Relaxed structures from a DFT study of interstitial Ta in Ga2O3 (R-3c)

They can include metastable forms and reference structures, such as a clean host or a free molecule. Learned potentials proposed many of the starting structures, and made any amorphous part.

A periodic cell (Ga32O48Ta, charge +4, net moment 1 μB), relaxed in HSE06:
81
Lattice="-4.9855 -8.6352 0 -9.971 0 0 -4.9855 -2.8784 -8.9624" pbc="T T T"
Ga -14.964 -8.66 -8.577
Ga -9.955 -8.632 -8.577
Ga -12.483 -4.307 -8.578
O -13.941 -10.109 -7.757
O -8.966 -10.049 -7.807
O -16.684 -8.804 -7.806
O -11.718 -8.779 -7.803
O -14.212 -7.056 -7.803
O -9.211 -7.02 -7.755
O -11.471 -5.761 -7.804
O -6.643 -5.679 -7.763
O -14.249 -4.468 -7.755
O -9.075 -4.367 -7.763
O -6.726 -2.915 -7.762
O -11.75 -2.741 -7.806
Ga -7.47 -7.286 -7.026
Ga -10.055 -2.849 -7.026
Ga -4.92 -2.829 -7.027
Ga -12.468 -7.2 -6.938
Ga -7.483 -4.322 -6.615
Ga -17.453 -10.078 -6.395
Ga -12.462 -10.004 -6.34
Ga -14.897 -5.802 -6.339
Ga -10.043 -5.796 -6.338
O -15.692 -10.21 -5.585
O -10.704 -10.224 -5.622
O -13.226 -8.488 -5.551
O -8.25 -8.489 -5.584
O -15.966 -7.214 -5.621
O -10.732 -4.164 -5.623
O -13.46 -2.902 -5.583
O -10.976 -7.213 -5.549
O -13.201 -5.903 -5.55
O -8.256 -5.727 -5.498
O -5.882 -4.291 -5.502
O -8.312 -2.95 -5.499
Ga -14.939 -8.619 -4.745
Ga -10.002 -8.63 -4.745
Ga -12.461 -4.349 -4.746
Ga -7.487 -7.334 -4.178
Ga -10.089 -2.809 -4.178
Ga -4.868 -2.818 -4.178
Ga -12.467 -7.2 -4.105
Ta -7.482 -4.322 -4
O -6.455 -8.684 -3.373
O -11.774 -3.026 -3.373
O -4.216 -1.248 -3.373
O -11.469 -8.621 -3.31
O -14.195 -7.352 -3.309
O -9.207 -7.282 -3.345
O -6.635 -5.857 -3.305
O -11.736 -5.622 -3.31
O -9.235 -4.283 -3.306
O -4.053 -4.334 -3.347
O -6.574 -2.82 -3.307
O -9.186 -1.342 -3.345
Ga -2.496 -1.441 -2.674
Ga -10.049 -5.806 -2.434
Ga -4.911 -5.803 -2.434
Ga -7.485 -1.355 -2.435
Ga -14.954 -8.638 -1.922
Ga -9.98 -8.635 -1.921
Ga -12.469 -4.327 -1.922
Ga -7.482 -4.323 -1.326
O -8.206 -8.718 -1.174
O -3.315 -2.754 -1.173
O -10.926 -1.497 -1.172
O -13.236 -8.774 -1.064
O -10.722 -7.081 -1.065
O -13.445 -5.747 -1.064
O -5.742 -7.113 -1.022
O -8.51 -5.793 -1.011
O -5.694 -4.479 -1.012
O -10.766 -4.437 -1.024
O -8.241 -2.698 -1.012
O -5.938 -1.42 -1.022
Ga -12.468 -7.2 -0.281
Ga -7.48 -7.211 -0.239
Ga -9.984 -2.88 -0.239
Ga -4.983 -2.877 -0.239
Ga -2.497 -1.444 -0.078

A periodic cell (Ga32O48Ta, charge +3), relaxed in HSE06:
81
Lattice="-4.9855 -8.6352 0 -9.971 0 0 -4.9855 -2.8784 -8.9624" pbc="T T T"
Ga -14.962 -8.652 -8.574
Ga -9.963 -8.634 -8.572
Ga -12.477 -4.313 -8.573
O -13.953 -10.107 -7.752
O -8.969 -10.058 -7.813
O -16.69 -8.797 -7.813
O -11.723 -8.788 -7.787
O -14.217 -7.047 -7.789
O -11.46 -5.762 -7.789
O -14.24 -4.459 -7.75
O -11.741 -2.739 -7.813
O -9.207 -7.032 -7.749
O -6.643 -5.668 -7.749
O -9.066 -4.375 -7.747
O -6.737 -2.918 -7.749
Ga -7.472 -7.274 -7.02
Ga -10.044 -2.853 -7.019
Ga -4.929 -2.837 -7.02
Ga -12.468 -7.2 -6.949
Ga -7.484 -4.322 -6.547
Ga -17.453 -10.078 -6.404
Ga -12.463 -10.01 -6.33
Ga -14.902 -5.798 -6.33
Ga -10.037 -5.794 -6.329
O -15.703 -10.204 -5.583
O -10.689 -10.198 -5.647
O -8.249 -8.501 -5.583
O -15.951 -7.24 -5.645
O -10.763 -4.164 -5.649
O -13.45 -2.896 -5.582
O -13.224 -8.489 -5.546
O -10.976 -7.211 -5.544
O -13.203 -5.905 -5.545
O -8.258 -5.774 -5.511
O -5.841 -4.269 -5.52
O -8.352 -2.924 -5.514
Ga -14.937 -8.623 -4.741
Ga -9.999 -8.627 -4.741
Ga -12.465 -4.35 -4.741
Ga -7.485 -7.334 -4.195
Ga -10.092 -2.81 -4.195
Ga -4.868 -2.814 -4.195
Ga -12.467 -7.199 -4.102
Ta -7.481 -4.32 -3.907
O -6.46 -8.688 -3.371
O -6.551 -5.899 -3.41
O -9.316 -4.334 -3.415
O -11.775 -3.02 -3.37
O -6.577 -2.725 -3.412
O -4.211 -1.25 -3.37
O -11.466 -8.611 -3.304
O -14.189 -7.359 -3.303
O -9.198 -7.288 -3.335
O -11.746 -5.624 -3.304
O -4.052 -4.323 -3.338
O -9.196 -1.347 -3.335
Ga -2.497 -1.441 -2.658
Ga -10.042 -5.801 -2.43
Ga -4.917 -5.799 -2.429
Ga -7.484 -1.362 -2.43
Ga -14.956 -8.639 -1.918
Ga -9.978 -8.635 -1.918
Ga -12.469 -4.325 -1.918
Ga -7.482 -4.323 -1.445
O -8.21 -8.726 -1.158
O -3.308 -2.753 -1.157
O -10.93 -1.491 -1.156
O -13.234 -8.764 -1.071
O -10.731 -7.084 -1.072
O -13.438 -5.754 -1.071
O -5.755 -7.12 -1.023
O -8.535 -5.796 -0.97
O -5.68 -4.501 -0.971
O -10.765 -4.423 -1.024
O -8.23 -2.675 -0.97
O -5.925 -1.428 -1.023
Ga -12.468 -7.2 -0.286
Ga -7.494 -7.201 -0.233
Ga -9.967 -2.873 -0.234
Ga -4.985 -2.896 -0.235
Ga -2.497 -1.445 -0.045

A periodic cell (Ga32O48Ta, charge +2, net moment 1 μB), relaxed in HSE06:
81
Lattice="-4.9855 -8.6352 0 -9.971 0 0 -4.9855 -2.8784 -8.9624" pbc="T T T"
Ga -9.968 -8.655 -8.689
Ga -12.475 -4.308 -8.689
Ga -7.463 -4.314 -8.691
Ga -14.954 -8.629 -8.301
O -8.984 -10.086 -7.864
O -9.172 -7.068 -7.934
O -11.507 -5.793 -7.931
O -14.205 -4.447 -7.863
O -9.231 -4.41 -7.935
O -6.715 -2.744 -7.872
O -13.935 -10.073 -7.803
O -16.709 -8.799 -7.8
O -11.657 -8.738 -7.776
O -14.218 -7.028 -7.787
O -6.541 -5.735 -7.781
O -11.7 -2.798 -7.781
Ga -4.984 -2.881 -7.055
Ga -12.473 -7.179 -7.026
Ga -7.486 -7.221 -7.032
Ga -9.939 -2.875 -7.029
Ga -9.973 -5.758 -6.804
Ga -17.447 -10.113 -6.431
Ga -12.431 -10.054 -6.432
Ga -14.982 -5.738 -6.423
O -8.198 -8.523 -5.673
O -13.238 -5.904 -5.66
O -8.451 -2.835 -5.674
O -15.698 -10.209 -5.607
O -10.719 -10.238 -5.62
O -13.228 -8.494 -5.609
O -15.958 -7.193 -5.601
O -10.853 -7.172 -5.578
O -8.331 -5.811 -5.575
O -10.719 -4.286 -5.575
O -5.728 -4.177 -5.611
O -13.459 -2.879 -5.616
Ga -9.906 -8.748 -4.839
Ga -14.969 -8.628 -4.775
Ga -12.567 -4.324 -4.817
Ga -7.43 -4.209 -4.819
Ga -12.587 -7.277 -4.19
Ga -7.372 -7.248 -4.177
Ta -9.979 -5.769 -4.222
Ga -4.982 -2.889 -4.183
Ga -9.983 -2.733 -4.184
O -9.141 -7.511 -3.522
O -11.889 -5.651 -3.48
O -8.918 -4.13 -3.512
O -6.477 -8.685 -3.366
O -11.486 -8.614 -3.37
O -14.269 -7.322 -3.367
O -6.757 -5.626 -3.368
O -4.036 -4.313 -3.365
O -11.693 -3.035 -3.374
O -6.691 -2.98 -3.364
O -4.227 -1.359 -3.361
O -9.193 -1.242 -3.362
Ga -5.005 -5.752 -2.55
Ga -2.492 -1.462 -2.554
Ga -7.472 -1.426 -2.552
Ga -9.971 -8.662 -1.977
Ga -12.477 -4.329 -1.966
Ga -7.464 -4.297 -1.979
Ga -14.959 -8.636 -1.921
Ga -9.936 -5.753 -1.88
O -8.235 -8.744 -1.155
O -5.734 -4.467 -1.162
O -3.232 -2.744 -1.158
O -5.987 -1.442 -1.157
O -13.216 -8.772 -1.118
O -5.744 -7.063 -1.123
O -13.427 -5.777 -1.14
O -8.26 -2.761 -1.15
O -10.958 -1.445 -1.124
O -10.695 -7.196 -0.939
O -8.344 -5.659 -0.911
O -10.841 -4.413 -0.925
Ga -4.982 -2.882 -0.509
Ga -12.484 -7.216 -0.284
Ga -7.449 -7.219 -0.281
Ga -9.971 -2.846 -0.278

A periodic cell (Ga32O48Ta, charge +2, net moment 1 μB), relaxed in HSE06:
81
Lattice="-4.9855 -8.6352 0 -9.971 0 0 -4.9855 -2.8784 -8.9624" pbc="T T T"
Ga -14.96 -8.651 -8.571
Ga -9.964 -8.633 -8.569
Ga -12.478 -4.315 -8.57
O -13.956 -10.104 -7.752
O -8.969 -10.059 -7.814
O -16.69 -8.798 -7.811
O -11.723 -8.791 -7.787
O -14.22 -7.046 -7.789
O -11.462 -5.761 -7.792
O -6.642 -5.673 -7.751
O -11.743 -2.739 -7.811
O -9.211 -7.034 -7.747
O -14.237 -4.46 -7.748
O -9.071 -4.373 -7.748
O -6.734 -2.914 -7.748
Ga -7.472 -7.269 -7.021
Ga -12.468 -7.2 -6.957
Ga -10.041 -2.856 -7.021
Ga -4.934 -2.839 -7.021
Ga -7.483 -4.322 -6.549
Ga -17.453 -10.078 -6.399
Ga -12.462 -10.017 -6.331
Ga -14.908 -5.797 -6.331
Ga -10.032 -5.788 -6.331
O -15.7 -10.206 -5.585
O -10.685 -10.195 -5.645
O -8.251 -8.499 -5.586
O -15.949 -7.244 -5.643
O -10.767 -4.164 -5.646
O -13.451 -2.897 -5.582
O -13.22 -8.491 -5.545
O -10.977 -7.206 -5.541
O -13.207 -5.909 -5.545
O -8.259 -5.771 -5.5
O -5.839 -4.271 -5.509
O -8.347 -2.925 -5.5
Ga -14.935 -8.625 -4.744
Ga -10.001 -8.624 -4.743
Ga -12.467 -4.352 -4.744
Ga -7.486 -7.333 -4.2
Ga -10.088 -2.812 -4.198
Ga -4.87 -2.816 -4.198
Ga -12.468 -7.199 -4.105
Ta -7.478 -4.319 -3.912
O -6.46 -8.686 -3.376
O -6.547 -5.903 -3.411
O -9.317 -4.336 -3.408
O -11.772 -3.023 -3.372
O -6.577 -2.719 -3.41
O -4.215 -1.251 -3.373
O -11.468 -8.611 -3.306
O -14.188 -7.358 -3.303
O -9.199 -7.291 -3.333
O -11.746 -5.625 -3.304
O -4.05 -4.323 -3.338
O -9.198 -1.345 -3.333
Ga -2.497 -1.442 -2.664
Ga -10.044 -5.803 -2.429
Ga -4.914 -5.799 -2.428
Ga -7.486 -1.359 -2.428
Ga -14.956 -8.637 -1.917
Ga -9.98 -8.636 -1.917
Ga -12.466 -4.326 -1.917
Ga -7.483 -4.322 -1.443
O -8.21 -8.727 -1.165
O -3.306 -2.754 -1.164
O -10.928 -1.488 -1.159
O -13.234 -8.763 -1.07
O -10.732 -7.085 -1.071
O -13.434 -5.752 -1.067
O -5.752 -7.116 -1.028
O -8.534 -5.8 -0.969
O -5.675 -4.5 -0.974
O -10.763 -4.427 -1.027
O -8.236 -2.671 -0.972
O -5.929 -1.426 -1.026
Ga -12.467 -7.2 -0.284
Ga -7.49 -7.206 -0.232
Ga -9.974 -2.873 -0.233
Ga -4.983 -2.89 -0.235
Ga -2.497 -1.445 -0.043

A periodic cell (Ga32O48Ta, charge +1), relaxed in HSE06:
81
Lattice="-4.9855 -8.6352 0 -9.971 0 0 -4.9855 -2.8784 -8.9624" pbc="T T T"
Ga -9.97 -8.658 -8.689
Ga -12.479 -4.311 -8.69
Ga -7.465 -4.314 -8.695
Ga -14.95 -8.625 -8.249
O -8.989 -10.091 -7.864
O -9.175 -7.068 -7.94
O -11.514 -5.794 -7.932
O -14.206 -4.447 -7.86
O -9.233 -4.402 -7.938
O -6.718 -2.745 -7.878
O -13.927 -10.081 -7.803
O -16.719 -8.804 -7.804
O -11.652 -8.735 -7.771
O -14.212 -7.014 -7.782
O -6.547 -5.731 -7.779
O -11.708 -2.809 -7.775
Ga -4.988 -2.884 -7.062
Ga -12.471 -7.178 -7.031
Ga -7.489 -7.223 -7.05
Ga -9.941 -2.873 -7.04
Ga -9.973 -5.752 -6.812
Ga -17.454 -10.114 -6.433
Ga -12.429 -10.062 -6.438
Ga -14.972 -5.735 -6.422
O -8.197 -8.519 -5.666
O -8.452 -2.842 -5.659
O -10.721 -10.251 -5.623
O -15.694 -10.204 -5.625
O -13.206 -8.489 -5.613
O -15.947 -7.192 -5.611
O -10.815 -7.144 -5.564
O -13.226 -5.908 -5.638
O -8.339 -5.804 -5.567
O -10.727 -4.334 -5.552
O -5.73 -4.181 -5.616
O -13.461 -2.88 -5.611
Ga -9.908 -8.759 -4.848
Ga -14.949 -8.624 -4.782
Ga -12.565 -4.317 -4.809
Ga -7.426 -4.21 -4.823
Ga -12.575 -7.266 -4.181
Ga -7.341 -7.249 -4.19
Ta -9.943 -5.78 -4.185
Ga -4.989 -2.892 -4.187
Ga -9.993 -2.714 -4.195
O -9.124 -7.473 -3.522
O -11.855 -5.634 -3.467
O -8.956 -4.158 -3.523
O -6.47 -8.686 -3.373
O -11.475 -8.615 -3.384
O -14.259 -7.316 -3.367
O -6.75 -5.614 -3.382
O -4.038 -4.316 -3.374
O -11.699 -3.029 -3.385
O -6.711 -2.99 -3.369
O -4.233 -1.348 -3.369
O -9.19 -1.238 -3.367
Ga -2.491 -1.46 -2.557
Ga -7.474 -1.425 -2.552
Ga -5.006 -5.751 -2.549
Ga -9.981 -8.682 -1.967
Ga -7.453 -4.301 -1.955
Ga -14.959 -8.635 -1.92
Ga -12.495 -4.314 -1.95
Ga -9.972 -5.757 -1.817
O -8.237 -8.741 -1.173
O -5.725 -4.466 -1.164
O -8.266 -2.762 -1.158
O -3.242 -2.73 -1.163
O -5.996 -1.456 -1.162
O -13.22 -8.775 -1.121
O -5.747 -7.065 -1.132
O -13.434 -5.78 -1.142
O -10.959 -1.441 -1.127
O -10.716 -7.23 -0.95
O -8.337 -5.662 -0.923
O -10.859 -4.394 -0.924
Ga -4.984 -2.884 -0.502
Ga -12.493 -7.219 -0.287
Ga -7.452 -7.221 -0.295
Ga -9.973 -2.841 -0.283

A periodic cell (Ga32O48Ta, charge +5), relaxed in DD-RSH-CAM:
81
Lattice="-4.9855 -8.6352 0 -9.971 0 0 -4.9855 -2.8784 -8.9624" pbc="T T T"
Ga -14.95 -8.688 -8.618
Ga -9.917 -8.62 -8.617
Ga -12.492 -4.293 -8.617
O -11.73 -8.672 -7.896
O -14.09 -7.087 -7.898
O -11.534 -5.835 -7.895
O -13.916 -10.123 -7.777
O -8.952 -10.039 -7.828
O -16.66 -8.808 -7.827
O -9.19 -7.005 -7.776
O -6.619 -5.684 -7.812
O -14.252 -4.47 -7.775
O -9.069 -4.372 -7.81
O -6.711 -2.902 -7.81
O -11.743 -2.748 -7.827
Ga -7.441 -7.287 -7.056
Ga -10.049 -2.861 -7.055
Ga -4.91 -2.814 -7.056
Ga -12.452 -7.2 -6.775
Ga -7.466 -4.32 -6.707
Ga -17.437 -10.078 -6.418
Ga -12.468 -10.027 -6.383
Ga -14.891 -5.772 -6.382
Ga -9.996 -5.801 -6.382
O -10.711 -10.208 -5.662
O -15.927 -7.203 -5.662
O -10.719 -4.191 -5.662
O -15.667 -10.224 -5.61
O -8.227 -8.474 -5.61
O -13.463 -2.904 -5.609
O -13.196 -8.515 -5.545
O -10.945 -7.188 -5.542
O -13.216 -5.901 -5.544
O -8.218 -5.685 -5.54
O -5.912 -4.292 -5.541
O -8.272 -2.989 -5.54
Ga -14.924 -8.62 -4.762
Ga -9.985 -8.631 -4.762
Ga -12.446 -4.348 -4.762
Ga -7.476 -7.329 -4.202
Ga -10.067 -2.809 -4.201
Ga -4.856 -2.823 -4.201
Ta -7.466 -4.321 -4.061
Ga -12.452 -7.199 -4.026
O -6.441 -8.675 -3.415
O -9.192 -7.275 -3.368
O -4.043 -4.337 -3.369
O -11.75 -3.03 -3.414
O -9.165 -1.346 -3.367
O -4.207 -1.254 -3.413
O -11.46 -8.644 -3.316
O -14.198 -7.335 -3.314
O -6.671 -5.817 -3.306
O -11.698 -5.616 -3.315
O -9.158 -4.259 -3.304
O -6.569 -2.883 -3.307
Ga -2.48 -1.441 -2.732
Ga -9.986 -5.782 -2.436
Ga -4.942 -5.772 -2.436
Ga -7.473 -1.409 -2.435
Ga -14.93 -8.623 -1.952
Ga -9.983 -8.635 -1.952
Ga -12.446 -4.344 -1.953
O -8.207 -8.731 -1.219
O -3.284 -2.762 -1.218
O -10.916 -1.479 -1.218
O -13.22 -8.78 -1.086
O -10.704 -7.077 -1.088
O -13.437 -5.747 -1.086
O -10.745 -4.434 -1.051
O -5.732 -7.109 -1.05
O -8.47 -5.781 -1.029
O -5.707 -4.463 -1.029
O -8.228 -2.726 -1.028
O -5.924 -1.427 -1.05
Ga -7.47 -4.324 -0.502
Ga -12.453 -7.2 -0.303
Ga -7.475 -7.237 -0.306
Ga -9.986 -2.859 -0.306
Ga -4.944 -2.874 -0.307
Ga -2.485 -1.447 -0.141

A periodic cell (Ga32O48Ta, charge +4, net moment 1 μB), relaxed in DD-RSH-CAM:
81
Lattice="-4.9855 -8.6352 0 -9.971 0 0 -4.9855 -2.8784 -8.9624" pbc="T T T"
Ga -14.966 -8.657 -8.582
Ga -9.956 -8.635 -8.582
Ga -12.479 -4.307 -8.582
O -13.945 -10.107 -7.758
O -8.967 -10.053 -7.807
O -16.686 -8.801 -7.807
O -11.72 -8.781 -7.801
O -14.213 -7.052 -7.802
O -9.211 -7.025 -7.755
O -11.468 -5.762 -7.802
O -6.648 -5.673 -7.76
O -14.244 -4.466 -7.756
O -9.067 -4.365 -7.76
O -6.728 -2.921 -7.759
O -11.747 -2.741 -7.807
Ga -7.47 -7.283 -7.022
Ga -10.053 -2.85 -7.022
Ga -4.922 -2.83 -7.023
Ga -12.468 -7.2 -6.93
Ga -7.483 -4.322 -6.616
Ga -17.453 -10.078 -6.402
Ga -12.461 -10.006 -6.343
Ga -14.9 -5.802 -6.343
Ga -10.042 -5.793 -6.342
O -15.693 -10.215 -5.584
O -10.702 -10.218 -5.621
O -13.223 -8.491 -5.55
O -8.244 -8.488 -5.584
O -15.962 -7.219 -5.621
O -10.739 -4.166 -5.622
O -13.464 -2.898 -5.583
O -10.976 -7.209 -5.548
O -13.205 -5.905 -5.549
O -8.255 -5.721 -5.506
O -5.887 -4.293 -5.511
O -8.308 -2.954 -5.508
Ga -14.936 -8.625 -4.742
Ga -9.998 -8.625 -4.742
Ga -12.467 -4.349 -4.742
Ga -7.482 -7.336 -4.182
Ga -10.094 -2.812 -4.181
Ga -4.868 -2.812 -4.181
Ga -12.467 -7.199 -4.108
Ta -7.481 -4.321 -4.004
O -6.455 -8.687 -3.375
O -11.777 -3.025 -3.374
O -4.214 -1.246 -3.374
O -11.466 -8.618 -3.309
O -14.194 -7.356 -3.308
O -9.203 -7.284 -3.343
O -6.629 -5.861 -3.312
O -11.74 -5.621 -3.309
O -9.242 -4.286 -3.314
O -4.052 -4.33 -3.344
O -6.574 -2.812 -3.314
O -9.19 -1.344 -3.342
Ga -2.496 -1.441 -2.674
Ga -10.052 -5.807 -2.435
Ga -4.909 -5.804 -2.435
Ga -7.484 -1.352 -2.435
Ga -14.954 -8.639 -1.922
Ga -9.979 -8.634 -1.922
Ga -12.47 -4.327 -1.923
Ga -7.482 -4.323 -1.312
O -8.209 -8.724 -1.168
O -3.309 -2.753 -1.166
O -10.93 -1.493 -1.166
O -13.232 -8.775 -1.067
O -10.723 -7.078 -1.068
O -13.448 -5.75 -1.067
O -5.746 -7.113 -1.026
O -8.509 -5.791 -1.002
O -5.697 -4.479 -1.003
O -10.763 -4.434 -1.028
O -8.239 -2.7 -1.003
O -5.936 -1.424 -1.026
Ga -12.468 -7.2 -0.278
Ga -7.483 -7.214 -0.235
Ga -9.985 -2.876 -0.235
Ga -4.979 -2.878 -0.235
Ga -2.497 -1.445 -0.079

A periodic cell (Ga32O48Ta, charge +3), relaxed in DD-RSH-CAM:
81
Lattice="-4.9855 -8.6352 0 -9.971 0 0 -4.9855 -2.8784 -8.9624" pbc="T T T"
Ga -14.962 -8.65 -8.579
Ga -9.965 -8.636 -8.578
Ga -12.475 -4.314 -8.579
O -13.957 -10.104 -7.753
O -8.97 -10.06 -7.815
O -16.691 -8.796 -7.814
O -11.724 -8.79 -7.786
O -14.218 -7.045 -7.787
O -9.207 -7.037 -7.751
O -11.459 -5.762 -7.788
O -14.236 -4.457 -7.751
O -11.739 -2.739 -7.814
O -6.645 -5.666 -7.744
O -9.063 -4.373 -7.742
O -6.737 -2.921 -7.744
Ga -7.474 -7.273 -7.014
Ga -10.042 -2.852 -7.013
Ga -4.93 -2.84 -7.014
Ga -12.468 -7.2 -6.94
Ga -7.483 -4.322 -6.548
Ga -17.453 -10.078 -6.411
Ga -12.461 -10.01 -6.335
Ga -14.903 -5.8 -6.335
Ga -10.038 -5.791 -6.334
O -15.704 -10.207 -5.581
O -10.687 -10.195 -5.644
O -8.246 -8.5 -5.582
O -15.949 -7.243 -5.644
O -10.767 -4.164 -5.647
O -13.453 -2.893 -5.58
O -13.222 -8.49 -5.544
O -10.976 -7.209 -5.543
O -13.205 -5.907 -5.544
O -8.259 -5.774 -5.522
O -5.84 -4.27 -5.53
O -8.351 -2.924 -5.525
Ga -14.935 -8.626 -4.737
Ga -9.998 -8.624 -4.737
Ga -12.469 -4.349 -4.737
Ga -7.478 -7.335 -4.199
Ga -10.097 -2.814 -4.198
Ga -4.869 -2.807 -4.198
Ga -12.467 -7.199 -4.106
Ta -7.481 -4.32 -3.917
O -6.459 -8.69 -3.371
O -6.551 -5.896 -3.414
O -9.313 -4.336 -3.42
O -11.777 -3.019 -3.37
O -6.58 -2.727 -3.416
O -4.208 -1.248 -3.37
O -11.463 -8.608 -3.304
O -14.188 -7.363 -3.303
O -9.195 -7.288 -3.335
O -11.749 -5.623 -3.304
O -4.053 -4.321 -3.337
O -9.197 -1.349 -3.334
Ga -2.496 -1.441 -2.655
Ga -10.046 -5.8 -2.433
Ga -4.917 -5.803 -2.431
Ga -7.481 -1.359 -2.432
Ga -14.955 -8.641 -1.921
Ga -9.977 -8.634 -1.921
Ga -12.47 -4.325 -1.921
Ga -7.482 -4.323 -1.427
O -8.212 -8.729 -1.152
O -3.304 -2.755 -1.151
O -10.931 -1.488 -1.151
O -13.23 -8.765 -1.077
O -10.733 -7.08 -1.077
O -13.44 -5.757 -1.076
O -5.757 -7.119 -1.026
O -8.534 -5.796 -0.963
O -5.68 -4.501 -0.964
O -10.763 -4.421 -1.029
O -8.23 -2.675 -0.963
O -5.925 -1.43 -1.027
Ga -12.467 -7.2 -0.283
Ga -7.496 -7.204 -0.228
Ga -9.967 -2.87 -0.229
Ga -4.983 -2.897 -0.229
Ga -2.497 -1.445 -0.041

A periodic cell (Ga32O48Ta, charge +2, net moment 1 μB), relaxed in DD-RSH-CAM:
81
Lattice="-4.9855 -8.6352 0 -9.971 0 0 -4.9855 -2.8784 -8.9624" pbc="T T T"
Ga -9.968 -8.654 -8.693
Ga -12.474 -4.309 -8.694
Ga -7.463 -4.315 -8.696
Ga -14.953 -8.629 -8.304
O -8.983 -10.087 -7.869
O -9.175 -7.07 -7.927
O -11.507 -5.789 -7.923
O -14.207 -4.447 -7.867
O -9.227 -4.411 -7.928
O -6.714 -2.742 -7.876
O -13.937 -10.068 -7.801
O -16.704 -8.799 -7.798
O -11.659 -8.737 -7.776
O -14.22 -7.033 -7.787
O -6.542 -5.738 -7.781
O -11.699 -2.797 -7.782
Ga -4.984 -2.881 -7.051
Ga -12.477 -7.176 -7.024
Ga -7.487 -7.228 -7.029
Ga -9.934 -2.872 -7.027
Ga -9.971 -5.757 -6.808
Ga -17.444 -10.115 -6.44
Ga -12.43 -10.052 -6.44
Ga -14.986 -5.74 -6.432
O -8.195 -8.529 -5.677
O -13.244 -5.906 -5.664
O -8.448 -2.832 -5.678
O -15.697 -10.209 -5.605
O -10.718 -10.236 -5.623
O -13.227 -8.492 -5.605
O -15.959 -7.195 -5.598
O -10.852 -7.173 -5.574
O -8.331 -5.815 -5.571
O -10.717 -4.281 -5.573
O -5.73 -4.178 -5.614
O -13.458 -2.882 -5.619
Ga -9.899 -8.75 -4.836
Ga -14.967 -8.628 -4.762
Ga -12.572 -4.328 -4.815
Ga -7.431 -4.203 -4.816
Ga -12.587 -7.279 -4.19
Ga -7.368 -7.246 -4.178
Ta -9.982 -5.768 -4.222
Ga -4.984 -2.889 -4.191
Ga -9.986 -2.729 -4.187
O -9.137 -7.517 -3.533
O -11.897 -5.645 -3.491
O -8.917 -4.125 -3.524
O -6.476 -8.684 -3.363
O -11.485 -8.618 -3.365
O -14.267 -7.321 -3.363
O -6.755 -5.623 -3.364
O -4.038 -4.312 -3.365
O -11.696 -3.032 -3.37
O -6.692 -2.98 -3.365
O -4.226 -1.361 -3.364
O -9.193 -1.242 -3.359
Ga -5.005 -5.751 -2.541
Ga -2.492 -1.462 -2.544
Ga -7.472 -1.427 -2.542
Ga -9.973 -8.668 -1.98
Ga -12.48 -4.322 -1.969
Ga -7.458 -4.297 -1.98
Ga -14.959 -8.636 -1.924
Ga -9.939 -5.756 -1.866
O -8.236 -8.744 -1.156
O -5.731 -4.463 -1.16
O -8.259 -2.763 -1.15
O -3.237 -2.743 -1.158
O -5.985 -1.446 -1.157
O -13.217 -8.772 -1.114
O -5.742 -7.064 -1.119
O -13.426 -5.775 -1.142
O -10.958 -1.444 -1.119
O -10.701 -7.198 -0.948
O -8.342 -5.667 -0.924
O -10.838 -4.409 -0.935
Ga -4.982 -2.882 -0.501
Ga -12.484 -7.215 -0.279
Ga -7.45 -7.218 -0.277
Ga -9.971 -2.847 -0.274

A periodic cell (Ga32O48Ta, charge +2, net moment 1 μB), relaxed in DD-RSH-CAM:
81
Lattice="-4.9855 -8.6352 0 -9.971 0 0 -4.9855 -2.8784 -8.9624" pbc="T T T"
Ga -14.962 -8.651 -8.578
Ga -9.964 -8.635 -8.577
Ga -12.477 -4.314 -8.578
O -13.959 -10.104 -7.753
O -8.971 -10.06 -7.815
O -16.691 -8.797 -7.812
O -11.723 -8.791 -7.787
O -14.221 -7.046 -7.788
O -11.462 -5.76 -7.791
O -11.742 -2.739 -7.812
O -9.209 -7.037 -7.748
O -6.645 -5.668 -7.744
O -14.236 -4.457 -7.749
O -9.065 -4.372 -7.741
O -6.736 -2.919 -7.741
Ga -7.473 -7.272 -7.015
Ga -10.042 -2.854 -7.015
Ga -4.931 -2.839 -7.015
Ga -12.468 -7.2 -6.947
Ga -7.482 -4.322 -6.545
Ga -17.453 -10.078 -6.408
Ga -12.46 -10.013 -6.337
Ga -14.905 -5.8 -6.338
Ga -10.036 -5.789 -6.337
O -15.702 -10.208 -5.583
O -10.686 -10.194 -5.642
O -8.248 -8.499 -5.583
O -15.948 -7.244 -5.641
O -10.768 -4.165 -5.643
O -13.453 -2.894 -5.58
O -13.22 -8.492 -5.544
O -10.976 -7.206 -5.54
O -13.208 -5.907 -5.543
O -8.259 -5.774 -5.514
O -5.836 -4.27 -5.523
O -8.349 -2.923 -5.514
Ga -14.935 -8.627 -4.738
Ga -9.999 -8.623 -4.737
Ga -12.469 -4.35 -4.738
Ga -7.481 -7.333 -4.202
Ga -10.092 -2.816 -4.2
Ga -4.872 -2.811 -4.201
Ga -12.468 -7.199 -4.11
Ta -7.478 -4.32 -3.929
O -6.462 -8.688 -3.375
O -6.552 -5.895 -3.414
O -9.309 -4.336 -3.413
O -11.774 -3.019 -3.372
O -6.582 -2.726 -3.414
O -4.211 -1.251 -3.373
O -11.467 -8.609 -3.306
O -14.187 -7.36 -3.303
O -9.197 -7.29 -3.333
O -11.749 -5.625 -3.304
O -4.051 -4.321 -3.338
O -9.199 -1.347 -3.333
Ga -2.497 -1.441 -2.656
Ga -10.046 -5.8 -2.431
Ga -4.916 -5.802 -2.429
Ga -7.482 -1.358 -2.429
Ga -14.955 -8.639 -1.922
Ga -9.978 -8.634 -1.922
Ga -12.468 -4.326 -1.922
Ga -7.483 -4.323 -1.417
O -8.212 -8.73 -1.157
O -3.303 -2.755 -1.157
O -10.929 -1.486 -1.152
O -13.23 -8.763 -1.075
O -10.733 -7.082 -1.076
O -13.436 -5.756 -1.073
O -5.754 -7.118 -1.031
O -8.534 -5.8 -0.964
O -5.675 -4.5 -0.969
O -10.763 -4.425 -1.03
O -8.236 -2.671 -0.967
O -5.928 -1.427 -1.029
Ga -12.467 -7.2 -0.281
Ga -7.493 -7.205 -0.228
Ga -9.972 -2.871 -0.228
Ga -4.982 -2.893 -0.23
Ga -2.497 -1.445 -0.04
